Relaxed structures: Ga2AlP3

One point defect at a time was put into Ga2AlP3: Al vacancy (site 1 of 2); Al vacancy (site 2 of 2); Ga vacancy (site 4 of 4). The perfect cell has 24 atoms. Its lattice was held, and the atoms relaxed.

Ga2AlP3 (Pm), relaxed in r2SCAN:
{"group": "Pm", "cell": {"a": 6.688, "b": 3.863, "c": 9.459, "beta": 90.01}, "sites": [["Al", "1a", 0.6672, 0, 0.3336], ["Al", "1b", 0.5003, 0.5, 0.9996], ["Ga", "1a", 0.0003, 0, 0.0001], ["Ga", "1a", 0.3328, 0, 0.666], ["Ga", "1b", 0.1661, 0.5, 0.3336], ["Ga", "1b", 0.8335, 0.5, 0.6671], ["P", "1a", 0.0001, 0, 0.7503], ["P", "1a", 0.3331, 0, 0.4163], ["P", "1a", 0.6668, 0, 0.0832], ["P", "1b", 0.1668, 0.5, 0.0834], ["P", "1b", 0.4995, 0.5, 0.7495], ["P", "1b", 0.8334, 0.5, 0.4172]]}

Ga2AlP3 (Pm), relaxed in PBEsol:
{"group": "Pm", "cell": {"a": 6.674, "b": 3.855, "c": 9.439, "beta": 90.02}, "sites": [["Al", "1a", 0.5002, 0, 0.9995], ["Al", "1b", 0.6672, 0.5, 0.3337], ["Ga", "1a", 0.1661, 0, 0.3335], ["Ga", "1a", 0.8336, 0, 0.6673], ["Ga", "1b", 0.0006, 0.5, 0], ["Ga", "1b", 0.3327, 0.5, 0.666], ["P", "1a", 0.1665, 0, 0.0835], ["P", "1a", 0.4994, 0, 0.7491], ["P", "1a", 0.8337, 0, 0.4175], ["P", "1b", 0.0001, 0.5, 0.7504], ["P", "1b", 0.3327, 0.5, 0.4163], ["P", "1b", 0.6672, 0.5, 0.0831]]}

A neutral Al vacancy (site 1 of 2) in Ga2AlP3 (Pm), 24-atom cell, spin-polarized, relaxed in r2SCAN:
23
Lattice="-6.6877 3.8628 -0.0008 6.6877 3.8628 0.0008 -0.0011 -3.8628 -9.4588" pbc="T T T"
P -1.116 -1.931 -8.678
P -4.476 -0.03 -8.684
P 2.212 0.03 -8.683
P -1.099 1.931 -8.663
Ga -1.112 -1.931 -6.311
Al -4.46 0.004 -6.325
Al 2.227 -0.004 -6.324
Ga -1.106 1.931 -6.304
P -2.229 -0.005 -5.519
P -5.575 1.931 -5.52
P 1.128 1.931 -5.488
P -2.229 3.868 -5.519
Ga 1.111 5.794 -3.151
Ga 1.137 1.931 -3.106
Ga 4.445 3.836 -3.136
Ga -2.243 3.89 -3.137
P -0.008 -0.001 -2.369
P -3.337 1.931 -2.396
P -0.008 3.864 -2.369
P 3.345 1.931 -2.303
Ga -0.002 0.004 -0.012
Al -3.336 1.931 -0.038
Ga -0.002 3.859 -0.012

A neutral Al vacancy (site 1 of 2) in Ga2AlP3 (Pm), 24-atom cell, spin-polarized, relaxed in PBEsol (doubtful):
23
Lattice="-6.6737 3.8549 -0.0011 6.6737 3.8549 0.0011 -0.0015 -3.8549 -9.4389" pbc="T T T"
Ga -6.65 0.009 -9.438
Ga 0.023 -0.009 -9.437
P -1.12 -1.927 -8.662
P 2.268 -0.074 -8.718
P -4.406 0.074 -8.719
P -1.104 1.927 -8.646
Al -4.452 0.015 -6.351
Al 2.222 -0.015 -6.35
Ga -1.114 -1.927 -6.299
Ga -1.114 1.927 -6.283
P -2.234 -0.01 -5.496
P -5.568 1.927 -5.509
P 1.13 1.927 -5.501
P -2.234 3.865 -5.496
Ga 1.136 1.927 -3.109
Ga 4.416 3.817 -3.107
Ga -2.258 3.893 -3.108
Ga 1.101 5.782 -3.142
P -0.017 0.001 -2.362
P -3.341 1.927 -2.379
P -0.017 3.854 -2.362
P 3.317 1.927 -2.22
Al 3.315 5.782 -0.011

A neutral Al vacancy (site 2 of 2) in Ga2AlP3 (Pm), 24-atom cell, relaxed in r2SCAN:
23
Lattice="-6.6877 3.8628 -0.0008 6.6877 3.8628 0.0008 -0.0011 -3.8628 -9.4588" pbc="T T T"
Ga -0.008 0 -9.458
Al -3.38 -1.887 -9.433
Ga -6.657 0 -9.416
Al -3.38 1.887 -9.433
P -1.129 -1.931 -8.685
P 2.23 0 -8.705
P -1.129 1.931 -8.685
P -4.479 0 -8.577
Ga -1.101 -1.938 -6.327
Al 2.256 0 -6.349
Ga -1.101 1.938 -6.327
P -2.186 0 -5.5
P 1.108 1.89 -5.521
P -5.579 1.973 -5.522
P -2.213 3.863 -5.53
Ga -5.574 1.931 -3.178
Ga 1.113 1.931 -3.178
Ga -2.227 3.863 -3.166
Ga 4.452 3.863 -3.153
P -3.349 1.941 -2.366
P 3.339 1.921 -2.365
P 0 3.863 -2.371
P 0.001 0 -2.34

A neutral Al vacancy (site 2 of 2) in Ga2AlP3 (Pm), 24-atom cell, relaxed in PBEsol:
23
Lattice="-6.6737 3.8549 -0.0011 6.6737 3.8549 0.0011 -0.0015 -3.8549 -9.4389" pbc="T T T"
Al -3.384 -1.879 -9.397
Ga -6.637 0 -9.407
Ga -0.014 0 -9.437
Al -3.384 1.879 -9.397
P -1.129 -1.931 -8.666
P 2.214 0 -8.673
P -1.129 1.931 -8.666
P -4.48 0 -8.491
Ga -1.085 -1.94 -6.303
Al 2.213 0 -6.307
Ga -1.085 1.94 -6.303
P -2.19 0 -5.498
P -5.527 1.874 -5.548
P 1.147 1.981 -5.547
P -2.223 3.855 -5.521
Ga -5.561 1.915 -3.201
Ga 1.112 1.939 -3.199
Ga -2.225 3.855 -3.161
Ga 4.44 3.855 -3.144
P 0.014 0 -2.36
P -3.348 1.94 -2.354
P 3.325 1.915 -2.353
P -0.003 3.855 -2.365

A neutral Ga vacancy (site 4 of 4) in Ga2AlP3 (Pm), 24-atom cell, spin-polarized, relaxed in r2SCAN:
23
Lattice="-6.6877 3.8628 -0.0008 6.6877 3.8628 0.0008 -0.0011 -3.8628 -9.4588" pbc="T T T"
P -4.465 0.005 -8.666
P 2.223 -0.005 -8.665
P -1.115 1.931 -8.68
P -1.104 -1.931 -8.65
Ga -1.071 -1.931 -6.262
Al -4.486 0.033 -6.276
Al 2.202 -0.033 -6.275
Ga -1.113 1.931 -6.306
P -2.233 -0.002 -5.538
P 1.116 1.931 -5.532
P -2.233 3.865 -5.538
P -5.577 1.931 -5.42
Ga -2.232 -0.003 -3.185
Ga 1.12 1.931 -3.179
Ga -2.232 3.866 -3.185
P -0.015 0.027 -2.372
P -3.302 1.931 -2.369
P 3.346 1.931 -2.381
P -0.015 3.836 -2.372
Ga 0.003 0 -0.02
Al 3.339 1.931 -0.009
Ga 0.003 3.863 -0.02
Al 3.34 5.794 -0.001

A neutral Ga vacancy (site 4 of 4) in Ga2AlP3 (Pm), 24-atom cell, spin-polarized, relaxed in PBEsol (doubtful):
23
Lattice="-6.6737 3.8549 -0.0011 6.6737 3.8549 0.0011 -0.0015 -3.8549 -9.4389" pbc="T T T"
Al 3.323 1.927 -9.432
P -1.094 -1.927 -8.652
P -1.111 1.927 -8.666
P -4.468 0.012 -8.639
P 2.206 -0.012 -8.638
Ga -1.057 -1.927 -6.256
Ga -1.114 1.927 -6.294
Al 2.178 -0.053 -6.24
Al -4.496 0.053 -6.241
P -2.233 -0.004 -5.531
P 1.107 1.927 -5.514
P -2.233 3.859 -5.531
P -5.586 1.927 -5.305
Ga -2.207 -0.003 -3.172
Ga 1.098 1.927 -3.158
Ga -2.207 3.858 -3.172
P 0.032 -0.046 -2.407
P -3.315 1.927 -2.371
P 3.336 1.927 -2.386
P 0.032 3.9 -2.407
Ga 0.002 -0.008 -0.051
Ga 0.002 3.863 -0.051
Al 3.331 1.927 -0.014
